Relaxed structures: NiTe

Films of NiTe with (11-20) faces were cut to different thicknesses. Each has the bulk's composition, and bare surfaces. The in-plane lattice was held at the bulk's, and all atoms relaxed.

NiTe (R3m), relaxed in r2SCAN:
{"group": "R3m", "cell": {"a": 10.479, "c": 3.621}, "sites": [["Ni", "9b", 0.1647, 0.0823, 0.9985], ["Te", "9b", 0.1058, 0.5529, 0.1811]]}

NiTe (R3m), relaxed in PBEsol:
{"group": "R3m", "cell": {"a": 10.331, "c": 3.599}, "sites": [["Ni", "9b", 0.1652, 0.0826, 0.0001], ["Te", "9b", 0.1048, 0.5524, 0.1794]]}

The (11-20) surface of NiTe (R3m), 5.2 Å film, relaxed in r2SCAN:
6
Lattice="3.6224 0 0 -1.2075 6.049 0 0 0 16.5404" pbc="T T F"
Te -0.597 4.004 6.398
Ni 1.161 2.35 7.078
Te 2.901 0.956 8.27
Ni 1.266 4.481 8.27
Ni 1.161 2.35 9.462
Te -0.597 4.004 10.142

The (11-20) surface of NiTe (R3m), 5.2 Å film, relaxed in PBEsol:
6
Lattice="3.5981 0 0 -1.1994 5.9646 0 0 0 16.5404" pbc="T T F"
Te -0.594 3.961 6.431
Ni 1.156 2.304 7.079
Te 2.893 0.937 8.27
Ni 1.242 4.425 8.27
Ni 1.156 2.304 9.461
Te -0.594 3.961 10.109

The (11-20) surface of NiTe (R3m), 10.3 Å film, relaxed in r2SCAN:
12
Lattice="3.6224 0 0 -1.2075 6.049 0 0 0 21.7056" pbc="T T F"
Te -0.617 3.979 6.35
Ni 1.153 2.348 7.082
Te 2.917 0.958 8.121
Ni 1.242 4.511 8.233
Ni 1.23 2.287 9.566
Te -0.631 4.064 10.005
Te 1.784 1.039 11.701
Ni 2.437 5.312 12.139
Ni 0.035 1.486 13.473
Te 0.502 3.983 13.584
Ni 2.36 5.372 14.624
Te 1.798 0.955 15.356

The (11-20) surface of NiTe (R3m), 10.3 Å film, relaxed in PBEsol:
12
Lattice="3.5981 0 0 -1.1994 5.9646 0 0 0 21.7056" pbc="T T F"
Te -0.607 3.943 6.417
Ni 1.155 2.309 7.112
Te 2.912 0.94 8.166
Ni 1.223 4.454 8.274
Ni 1.205 2.243 9.581
Te -0.629 4.004 10.025
Te 1.769 1.022 11.681
Ni 2.405 5.225 12.125
Ni 0.023 1.472 13.432
Te 0.513 3.923 13.54
Ni 2.355 5.291 14.593
Te 1.791 0.961 15.289

The (11-20) surface of NiTe (R3m), 15.5 Å film, relaxed in r2SCAN:
18
Lattice="3.6224 0 0 -1.2075 6.049 0 0 0 26.8708" pbc="T T F"
Te -0.631 3.993 6.317
Ni 1.137 2.361 7.042
Te 2.901 0.967 8.071
Ni 1.23 4.528 8.201
Ni 1.217 2.289 9.529
Te -0.641 4.063 9.966
Te 1.787 1.017 11.645
Ni 2.448 5.287 12.14
Ni 0.033 1.465 13.435
Te 0.573 3.967 13.435
Ni 2.448 5.287 14.731
Te 1.787 1.017 15.226
Te -0.641 4.063 16.905
Ni 1.217 2.289 17.342
Ni 1.23 4.528 18.67
Te 2.901 0.967 18.8
Ni 1.137 2.361 19.828
Te -0.631 3.993 20.553

The (11-20) surface of NiTe (R3m), 15.5 Å film, relaxed in PBEsol:
18
Lattice="3.5981 0 0 -1.1994 5.9646 0 0 0 26.8708" pbc="T T F"
Te -0.618 3.959 6.419
Ni 1.142 2.324 7.11
Te 2.899 0.952 8.152
Ni 1.213 4.472 8.277
Ni 1.194 2.246 9.581
Te -0.639 4.005 10.022
Te 1.777 1.003 11.662
Ni 2.421 5.207 12.155
Ni 0.024 1.446 13.435
Te 0.572 3.899 13.435
Ni 2.421 5.207 14.716
Te 1.777 1.003 15.209
Te -0.639 4.005 16.849
Ni 1.194 2.246 17.289
Ni 1.213 4.472 18.594
Te 2.899 0.952 18.719
Ni 1.142 2.324 19.761
Te -0.618 3.959 20.452

The (11-20) surface of NiTe (R3m), 20.7 Å film, relaxed in r2SCAN:
24
Lattice="3.6224 0 0 -1.2075 6.049 0 0 0 32.036" pbc="T T F"
Te -0.634 4.002 6.283
Ni 1.134 2.367 7.006
Te 2.897 0.973 8.037
Ni 1.226 4.533 8.165
Ni 1.21 2.293 9.494
Te -0.648 4.066 9.93
Te 1.779 1.02 11.61
Ni 2.439 5.289 12.104
Ni 0.023 1.473 13.404
Te 0.567 3.969 13.389
Ni 2.44 5.288 14.692
Te 1.777 1.02 15.185
Te -0.638 4.045 16.851
Ni 1.232 2.263 17.344
Te 2.982 0.945 18.647
Ni 1.23 4.498 18.632
Ni 1.232 2.264 19.932
Te -0.636 4.045 20.426
Te 1.766 1.042 22.106
Ni 2.418 5.317 22.542
Ni 0.018 1.509 23.871
Te 0.482 3.997 23.999
Ni 2.341 5.392 25.03
Te 1.781 0.978 25.753

The (11-20) surface of NiTe (R3m), 20.7 Å film, relaxed in PBEsol:
24
Lattice="3.5981 0 0 -1.1994 5.9646 0 0 0 32.036" pbc="T T F"
Te -0.621 3.967 6.42
Ni 1.139 2.33 7.112
Te 2.896 0.958 8.153
Ni 1.21 4.479 8.278
Ni 1.189 2.252 9.583
Te -0.644 4.01 10.022
Te 1.77 1.007 11.663
Ni 2.413 5.211 12.156
Ni 0.014 1.455 13.439
Te 0.566 3.903 13.425
Ni 2.414 5.209 14.715
Te 1.768 1.008 15.203
Te -0.631 3.99 16.833
Ni 1.214 2.226 17.321
Te 2.965 0.92 18.611
Ni 1.214 4.437 18.597
Ni 1.214 2.229 19.88
Te -0.629 3.989 20.373
Te 1.755 1.028 22.014
Ni 2.389 5.234 22.453
Ni 0.01 1.497 23.758
Te 0.497 3.94 23.883
Ni 2.339 5.313 24.924
Te 1.778 0.985 25.616
